Relaxed structures: HfSn3O8

Hydrostatic pressure was applied to HfSn3O8. The atoms and the lattice relaxed at each pressure.

HfSn3O8 (Cmmm), at 1.5 GPa, relaxed in r2SCAN (VASP):
{"group": "Cmmm", "cell": {"a": 7.224, "b": 10.118, "c": 3.542}, "sites": [["Hf", "2b", 0, 0.5, 0], ["O", "4j", 0, 0.1257, 0.5], ["O", "4j", 0, 0.3754, 0.5], ["O", "8p", 0.2493, 0.3756, 0], ["Sn", "2a", 0, 0, 0], ["Sn", "4f", 0.25, 0.25, 0.5]]}

HfSn3O8 (Cmmm), at 1.5 GPa, relaxed in PBEsol (VASP):
{"group": "Cmmm", "cell": {"a": 7.245, "b": 10.128, "c": 3.539}, "sites": [["Hf", "2b", 0, 0.5, 0], ["O", "4j", 0, 0.126, 0.5], ["O", "4j", 0, 0.376, 0.5], ["O", "8p", 0.2486, 0.376, 0], ["Sn", "2a", 0, 0, 0], ["Sn", "4f", 0.25, 0.25, 0.5]]}

HfSn3O8 (Cmmm), at 3 GPa, relaxed in r2SCAN (VASP):
{"group": "Cmmm", "cell": {"a": 7.207, "b": 10.097, "c": 3.536}, "sites": [["Hf", "2b", 0, 0.5, 0], ["O", "4j", 0, 0.1257, 0.5], ["O", "4j", 0, 0.3754, 0.5], ["O", "8p", 0.2494, 0.3756, 0], ["Sn", "2a", 0, 0, 0], ["Sn", "4f", 0.25, 0.25, 0.5]]}

HfSn3O8 (Cmmm), at 3 GPa, relaxed in PBEsol (VASP):
{"group": "Cmmm", "cell": {"a": 7.228, "b": 10.106, "c": 3.533}, "sites": [["Hf", "2b", 0, 0.5, 0], ["O", "4j", 0, 0.126, 0.5], ["O", "4j", 0, 0.3759, 0.5], ["O", "8p", 0.2487, 0.376, 0], ["Sn", "2a", 0, 0, 0], ["Sn", "4f", 0.25, 0.25, 0.5]]}

HfSn3O8 (Cmmm), at 4.5 GPa, relaxed in r2SCAN (VASP):
{"group": "Cmmm", "cell": {"a": 7.192, "b": 10.078, "c": 3.53}, "sites": [["Hf", "2b", 0, 0.5, 0], ["O", "4j", 0, 0.1257, 0.5], ["O", "4j", 0, 0.3753, 0.5], ["O", "8p", 0.2494, 0.3756, 0], ["Sn", "2a", 0, 0, 0], ["Sn", "4f", 0.25, 0.25, 0.5]]}

HfSn3O8 (Cmmm), at 4.5 GPa, relaxed in PBEsol (VASP):
{"group": "Cmmm", "cell": {"a": 7.21, "b": 10.085, "c": 3.526}, "sites": [["Hf", "2b", 0, 0.5, 0], ["O", "4j", 0, 0.126, 0.5], ["O", "4j", 0, 0.3758, 0.5], ["O", "8p", 0.2488, 0.376, 0], ["Sn", "2a", 0, 0, 0], ["Sn", "4f", 0.25, 0.25, 0.5]]}
